Orthorhombic AlGeTe3 from first principles

The starting structure is a calculated one from the Alexandria database (agm003729438).

How was it computed?
Structure relaxed by r2SCAN+rVV10 in the program VASP. Also run on that structure: the hybrid HSE06 (VASP) and vdW-DF2 (VASP).

Computing times, on virtual CPUs of a shared AMD EPYC server
Method | k-points | One run
r2SCAN+rVV10 (VASP) | 8×5×8 | 7.2 min on 16 CPUs
vdW-DF2 (VASP) | 8×5×8 | 5.6 min on 4 CPUs
HSE06 (VASP) | 8×6×8 | 2.6 h on 16 CPUs
One run is the wall time to compute the 10-atom cell from scratch, at fixed geometry with those k-points, plus any analysis of its bands, orbitals and charges, which differs between methods. HSE06 (VASP) takes its exact exchange from every second k-point along each axis.

HSE06 tends to make a metal's bands too wide and its moments too large, so a GGA is often nearer to measurement. vdW-DF2 is the second nonlocal van der Waals functional, made for molecules. The density of states is a broadened average over interpolated bands, and can be 20% or more from the value at the Fermi level itself.

Where are the atoms?
The crystal is orthorhombic (Cmc21). Its primitive cell in POSCAR format:
AlGeTe3
1.0
4.0505 0 0
0 0 6.9105
2.0253 -10.7741 0
Al Ge Te
2 2 6
Direct
0.1246 0.5009 0.7507
0.8754 0.0009 0.2493
0.3358 0.5682 0.3283
0.6642 0.0682 0.6717
0.0988 0.8693 0.8024
0.9012 0.3693 0.1976
0.2297 0.3093 0.5407
0.7703 0.8093 0.4593
0.4363 0.844 0.1274
0.5637 0.344 0.8726

What does the calculation predict?
Formation energy (eV/atom): r2SCAN+rVV10 gives −0.218
Volume per atom (Å³): r2SCAN+rVV10 gives 30.16
Density of states at E_F (states/eV per atom): r2SCAN+rVV10 gives 0.43, HSE06 gives 0.35, vdW-DF2 gives 0.50

It has no band gap in r2SCAN+rVV10, and the states at the Fermi level are mainly Te p. It has none in HSE06 either.